Trigonal Ag2Co7Sn2Bi from first principles

Ag2Co7Sn2Bi was modelled from Ag2Cu7Sn2Sb (P3m1; itself made from Cu3Sn by substitution) by replacing Sb by Bi, then replacing Cu by Co.

Structure relaxed by PBE in the program VASP. Relaxed separately: the machine-learned potential SevenNet-0.

Computing times, on virtual CPUs of a shared server
Method | k-points | One run
PBE (VASP) | 8×8×3 | 3.9 min on 6 CPUs
SevenNet-0 | n/a | under 1 s on 1 CPU
One run is the wall time to compute the 12-atom cell from scratch, at fixed geometry with those k-points, plus any analysis of its bands, orbitals and charges, which differs between methods.

The density of states is a broadened average over interpolated bands, and can be 20% or more from the value at the Fermi level itself. The spins were started parallel, and another order may lie lower.

Method | Formation energy (eV/atom) | Spin moment per atom (μB) | Volume per atom (Å³) | Density of states within 0.4 eV of E_F (states/eV per atom)
PBE | 0.281 | 0.62 | 14.59 | 1.15
SevenNet-0 | 0.290 | n/a | 14.58 | n/a

It has no band gap in PBE, and the states at the Fermi level are mainly Co d. Local-orbital PBE in the program CP2K has no result, as it didn't converge within the allowed steps.

At 0 K, SevenNet-0 finds almost no stiffness against one strain. In PBE it is unstable against its elements.

The crystal is trigonal, P3m1 (No. 156), with a = 4.337 Å, c = 10.751 Å. Its sites are Co 1b (1/3, 2/3, 0.8227), 1a (0, 0, 0.7572), 1c (2/3, 1/3, 0.9024), 1c (2/3, 1/3, 0.4168), 1b (1/3, 2/3, 0.5995), 1b (1/3, 2/3, 0.0660), 1a (0, 0, 0.2599); Ag 1a (0, 0, 0.5057), 1c (2/3, 1/3, 0.1693); Sn 1c (2/3, 1/3, 0.6658), 1b (1/3, 2/3, 0.3351); Bi 1a (0, 0, 0.9996).